Relaxed structures: Cu2InAlS4

A uniaxial stress strained Cu2InAlS4 along [001]. Positive strain is tensile. The atoms and the rest of the lattice relaxed, so that the only stress is the imposed one.

Cu2InAlS4 (I-42m), relaxed in HSE06 (our DFT code):
{"group": "I-42m", "cell": {"a": 5.426, "c": 10.867}, "sites": [["Al", "2b", 0, 0, 0.5], ["Cu", "4d", 0, 0.5, 0.25], ["In", "2a", 0, 0, 0], ["S", "8i", 0.233, 0.233, 0.6285]]}

Cu2InAlS4 (I-42m), relaxed in AM05 (VASP):
{"group": "I-42m", "cell": {"a": 5.394, "c": 10.692}, "sites": [["Al", "2b", 0, 0, 0.5], ["Cu", "4d", 0, 0.5, 0.25], ["In", "2a", 0, 0, 0], ["S", "8i", 0.233, 0.233, 0.6329]]}

Cu2InAlS4 (I-42m), relaxed in mBEEF (VASP):
{"group": "I-42m", "cell": {"a": 5.411, "c": 10.844}, "sites": [["Al", "2b", 0, 0, 0.5], ["Cu", "4d", 0, 0.5, 0.25], ["In", "2a", 0, 0, 0], ["S", "8i", 0.2321, 0.2321, 0.6294]]}

Cu2InAlS4 (I-42m), relaxed in r2SCAN+D3(BJ)-ATM (our DFT code):
{"group": "I-42m", "cell": {"a": 5.397, "c": 10.689}, "sites": [["Al", "2b", 0, 0, 0.5], ["Cu", "4d", 0, 0.5, 0.25], ["In", "2a", 0, 0, 0], ["S", "8i", 0.2324, 0.2324, 0.6314]]}

Cu2InAlS4 (I-42m), relaxed in HISS (our DFT code):
{"group": "I-42m", "cell": {"a": 5.402, "c": 10.844}, "sites": [["Al", "2b", 0, 0, 0.5], ["Cu", "4d", 0, 0.5, 0.25], ["In", "2a", 0, 0, 0], ["S", "8i", 0.2337, 0.2337, 0.6275]]}

Cu2InAlS4 (I-42m), -1.5% uniaxial strain along [001], relaxed in HSE06 (our DFT code):
{"group": "I-42m", "cell": {"a": 5.455, "c": 10.705}, "sites": [["Al", "2b", 0, 0, 0.5], ["Cu", "4d", 0, 0.5, 0.25], ["In", "2a", 0, 0, 0], ["S", "8i", 0.2331, 0.2331, 0.629]]}

Cu2InAlS4 (I-42m), -1.5% uniaxial strain along [001], relaxed in PBEsol (our DFT code):
{"group": "I-42m", "cell": {"a": 5.416, "c": 10.495}, "sites": [["Al", "2b", 0, 0, 0.5], ["Cu", "4d", 0, 0.5, 0.25], ["In", "2a", 0, 0, 0], ["S", "8i", 0.233, 0.233, 0.6338]]}

Cu2InAlS4 (I-42m), -1.5% uniaxial strain along [001], relaxed in r2SCAN (our DFT code):
{"group": "I-42m", "cell": {"a": 5.446, "c": 10.575}, "sites": [["Al", "2b", 0, 0, 0.5], ["Cu", "4d", 0, 0.5, 0.25], ["In", "2a", 0, 0, 0], ["S", "8i", 0.2324, 0.2324, 0.6316]]}

Cu2InAlS4 (I-42m), -1.5% uniaxial strain along [001], relaxed in mBEEF (VASP):
{"group": "I-42m", "cell": {"a": 5.439, "c": 10.68}, "sites": [["Al", "2b", 0, 0, 0.5], ["Cu", "4d", 0, 0.5, 0.25], ["In", "2a", 0, 0, 0], ["S", "8i", 0.2321, 0.2321, 0.6298]]}

Cu2InAlS4 (I-42m), -1.5% uniaxial strain along [001], relaxed in r2SCAN+D3(BJ)-ATM (our DFT code):
{"group": "I-42m", "cell": {"a": 5.428, "c": 10.529}, "sites": [["Al", "2b", 0, 0, 0.5], ["Cu", "4d", 0, 0.5, 0.25], ["In", "2a", 0, 0, 0], ["S", "8i", 0.2325, 0.2325, 0.6318]]}

Cu2InAlS4 (I-42m), -1.5% uniaxial strain along [001], relaxed in HISS (our DFT code):
{"group": "I-42m", "cell": {"a": 5.431, "c": 10.682}, "sites": [["Al", "2b", 0, 0, 0.5], ["Cu", "4d", 0, 0.5, 0.25], ["In", "2a", 0, 0, 0], ["S", "8i", 0.2337, 0.2337, 0.6279]]}

Cu2InAlS4 (I-42m), -3% uniaxial strain along [001], relaxed in HSE06 (our DFT code):
{"group": "I-42m", "cell": {"a": 5.485, "c": 10.542}, "sites": [["Al", "2b", 0, 0, 0.5], ["Cu", "4d", 0, 0.5, 0.25], ["In", "2a", 0, 0, 0], ["S", "8i", 0.2331, 0.2331, 0.6294]]}

Cu2InAlS4 (I-42m), -3% uniaxial strain along [001], relaxed in PBEsol (our DFT code):
{"group": "I-42m", "cell": {"a": 5.448, "c": 10.335}, "sites": [["Al", "2b", 0, 0, 0.5], ["Cu", "4d", 0, 0.5, 0.25], ["In", "2a", 0, 0, 0], ["S", "8i", 0.233, 0.233, 0.6342]]}

Cu2InAlS4 (I-42m), -3% uniaxial strain along [001], relaxed in r2SCAN (our DFT code):
{"group": "I-42m", "cell": {"a": 5.477, "c": 10.414}, "sites": [["Al", "2b", 0, 0, 0.5], ["Cu", "4d", 0, 0.5, 0.25], ["In", "2a", 0, 0, 0], ["S", "8i", 0.2325, 0.2325, 0.632]]}

Cu2InAlS4 (I-42m), -3% uniaxial strain along [001], relaxed in mBEEF (VASP):
{"group": "I-42m", "cell": {"a": 5.468, "c": 10.518}, "sites": [["Al", "2b", 0, 0, 0.5], ["Cu", "4d", 0, 0.5, 0.25], ["In", "2a", 0, 0, 0], ["S", "8i", 0.2322, 0.2322, 0.6302]]}

Cu2InAlS4 (I-42m), -3% uniaxial strain along [001], relaxed in r2SCAN+D3(BJ)-ATM (our DFT code):
{"group": "I-42m", "cell": {"a": 5.459, "c": 10.369}, "sites": [["Al", "2b", 0, 0, 0.5], ["Cu", "4d", 0, 0.5, 0.25], ["In", "2a", 0, 0, 0], ["S", "8i", 0.2325, 0.2325, 0.6322]]}

Cu2InAlS4 (I-42m), -3% uniaxial strain along [001], relaxed in HISS (our DFT code):
{"group": "I-42m", "cell": {"a": 5.461, "c": 10.52}, "sites": [["Al", "2b", 0, 0, 0.5], ["Cu", "4d", 0, 0.5, 0.25], ["In", "2a", 0, 0, 0], ["S", "8i", 0.2338, 0.2338, 0.6284]]}

Cu2InAlS4 (I-42m), -4.5% uniaxial strain along [001], relaxed in HSE06 (our DFT code):
{"group": "I-42m", "cell": {"a": 5.516, "c": 10.379}, "sites": [["Al", "2b", 0, 0, 0.5], ["Cu", "4d", 0, 0.5, 0.25], ["In", "2a", 0, 0, 0], ["S", "8i", 0.2332, 0.2332, 0.6298]]}

Cu2InAlS4 (I-42m), -4.5% uniaxial strain along [001], relaxed in PBEsol (our DFT code):
{"group": "I-42m", "cell": {"a": 5.48, "c": 10.175}, "sites": [["Al", "2b", 0, 0, 0.5], ["Cu", "4d", 0, 0.5, 0.25], ["In", "2a", 0, 0, 0], ["S", "8i", 0.2331, 0.2331, 0.6345]]}

Cu2InAlS4 (I-42m), -4.5% uniaxial strain along [001], relaxed in r2SCAN (our DFT code):
{"group": "I-42m", "cell": {"a": 5.509, "c": 10.253}, "sites": [["Al", "2b", 0, 0, 0.5], ["Cu", "4d", 0, 0.5, 0.25], ["In", "2a", 0, 0, 0], ["S", "8i", 0.2325, 0.2325, 0.6323]]}

Cu2InAlS4 (I-42m), -4.5% uniaxial strain along [001], relaxed in AM05 (VASP):
{"group": "I-42m", "cell": {"a": 5.487, "c": 10.211}, "sites": [["Al", "2b", 0, 0, 0.5], ["Cu", "4d", 0, 0.5, 0.25], ["In", "2a", 0, 0, 0], ["S", "8i", 0.2332, 0.2332, 0.634]]}

Cu2InAlS4 (I-42m), -4.5% uniaxial strain along [001], relaxed in mBEEF (VASP):
{"group": "I-42m", "cell": {"a": 5.497, "c": 10.355}, "sites": [["Al", "2b", 0, 0, 0.5], ["Cu", "4d", 0, 0.5, 0.25], ["In", "2a", 0, 0, 0], ["S", "8i", 0.2322, 0.2322, 0.6306]]}

Cu2InAlS4 (I-42m), -4.5% uniaxial strain along [001], relaxed in r2SCAN+D3(BJ)-ATM (our DFT code):
{"group": "I-42m", "cell": {"a": 5.491, "c": 10.208}, "sites": [["Al", "2b", 0, 0, 0.5], ["Cu", "4d", 0, 0.5, 0.25], ["In", "2a", 0, 0, 0], ["S", "8i", 0.2326, 0.2326, 0.6325]]}

Cu2InAlS4 (I-42m), -4.5% uniaxial strain along [001], relaxed in HISS (our DFT code):
{"group": "I-42m", "cell": {"a": 5.491, "c": 10.357}, "sites": [["Al", "2b", 0, 0, 0.5], ["Cu", "4d", 0, 0.5, 0.25], ["In", "2a", 0, 0, 0], ["S", "8i", 0.2339, 0.2339, 0.6288]]}

Cu2InAlS4 (I-42m), -4.5% uniaxial strain along [001], other dimensions held, relaxed in HSE06 (our DFT code):
{"group": "I-42m", "cell": {"a": 5.426, "c": 10.379}, "sites": [["Al", "2b", 0, 0, 0.5], ["Cu", "4d", 0, 0.5, 0.25], ["In", "2a", 0, 0, 0], ["S", "8i", 0.2331, 0.2331, 0.6304]]}

Cu2InAlS4 (I-42m), -4.5% uniaxial strain along [001], other dimensions held, relaxed in PBEsol (our DFT code):
{"group": "I-42m", "cell": {"a": 5.385, "c": 10.175}, "sites": [["Al", "2b", 0, 0, 0.5], ["Cu", "4d", 0, 0.5, 0.25], ["In", "2a", 0, 0, 0], ["S", "8i", 0.233, 0.233, 0.6347]]}

Cu2InAlS4 (I-42m), -4.5% uniaxial strain along [001], other dimensions held, relaxed in r2SCAN (our DFT code):
{"group": "I-42m", "cell": {"a": 5.417, "c": 10.253}, "sites": [["Al", "2b", 0, 0, 0.5], ["Cu", "4d", 0, 0.5, 0.25], ["In", "2a", 0, 0, 0], ["S", "8i", 0.2325, 0.2325, 0.6327]]}

Cu2InAlS4 (I-42m), -4.5% uniaxial strain along [001], other dimensions held, relaxed in mBEEF (VASP):
{"group": "I-42m", "cell": {"a": 5.412, "c": 10.355}, "sites": [["Al", "2b", 0, 0, 0.5], ["Cu", "4d", 0, 0.5, 0.25], ["In", "2a", 0, 0, 0], ["S", "8i", 0.2322, 0.2322, 0.6311]]}

Cu2InAlS4 (I-42m), -4.5% uniaxial strain along [001], other dimensions held, relaxed in r2SCAN+D3(BJ)-ATM (our DFT code):
{"group": "I-42m", "cell": {"a": 5.397, "c": 10.208}, "sites": [["Al", "2b", 0, 0, 0.5], ["Cu", "4d", 0, 0.5, 0.25], ["In", "2a", 0, 0, 0], ["S", "8i", 0.2325, 0.2325, 0.6329]]}

Cu2InAlS4 (I-42m), -4.5% uniaxial strain along [001], other dimensions held, relaxed in HISS (our DFT code):
{"group": "I-42m", "cell": {"a": 5.403, "c": 10.357}, "sites": [["Al", "2b", 0, 0, 0.5], ["Cu", "4d", 0, 0.5, 0.25], ["In", "2a", 0, 0, 0], ["S", "8i", 0.2337, 0.2337, 0.6294]]}
